Relaxed structures: Ta2Mo

Superlattices of Ta2Mo and Zr2Mo were built with (100) interfaces. Each has n planes of Ta and then n of Zr, and n was varied. Each stands free: its atoms and lattice relaxed, so the two kinds of layer share one in-plane lattice. The two pure crystals are given unstrained, in the same structure.

Zr2Mo (Fmmm), relaxed in PBE (VASP):
{"group": "Fmmm", "cell": {"a": 3.382, "b": 5.169, "c": 13.975}, "sites": [["Mo", "4a", 0, 0, 0], ["Zr", "8i", 0, 0, 0.348]]}
